Crystal record: Nb2NiPtGe2 (Pmc21)

This crystal was modelled from NbNiGe (Pnma) by making a 1 + 1 superlattice of Ni and Pt (010) planes.

VASP relaxed the cell in r2SCAN, with PBE PAW potentials (Ni, Ge_d, Nb_sv, Pt), a 500 eV cutoff, Gaussian smearing of 0.1 eV. A copy was also relaxed with the machine-learned potential PET-OMat-S.

Computing times, on virtual CPUs of a shared Intel Xeon server
Method | k-points | One run
r2SCAN (VASP) | 9×5×5 | not given
r2SCAN (GPAW) | 9×5×5 | 5.8 min on 8 CPUs
MS-PBEl (VASP) | 9×5×5 | not given
r2SCAN+rVV10 (VASP) | 9×5×5 | not given
PET-OMat-S | n/a | under 1 s on 1 CPU
One run is the wall time to compute the 12-atom cell from scratch, at fixed geometry with those k-points, plus any analysis of its bands, orbitals and charges, which differs between methods.

The properties listed below are for a state with no moment on Ni. The density of states is a broadened average over interpolated bands, and can be 20% or more from the value at the Fermi level itself.

The crystal is orthorhombic (Pmc21). Its primitive cell in extended XYZ format, in Å:
12
Lattice="0 0 -3.8014 0 -6.4408 0 -7.3942 0 0" pbc="T T T"
Pt -6.894 -2.225 -2.851
Pt -4.197 -5.445 -2.851
Ni -0.449 -4.186 -0.95
Ni -3.248 -0.966 -0.95
Ge -4.523 -1.472 -2.851
Ge -2.655 -4.987 -0.95
Ge -1.042 -1.767 -0.95
Ge -6.568 -4.692 -2.851
Nb -2.437 -3.071 -2.851
Nb -4.922 -3.381 -0.95
Nb -6.169 -0.161 -0.95
Nb -1.261 -6.291 -2.851

Property | Method and value
Formation energy (eV/atom) | r2SCAN gives −0.568, PET-OMat-S gives −0.533
Volume per atom (Å³) | r2SCAN gives 15.09, PET-OMat-S gives 15.38
Bulk modulus (GPa) | PET-OMat-S gives 193
Density of states within 0.4 eV of E_F (states/eV per atom) | r2SCAN gives 0.58

It has no band gap in r2SCAN, and the states at the Fermi level are mainly Nb d and Ni d.

At 0 K, PET-OMat-S finds no imaginary vibration in a supercell of 48 atoms.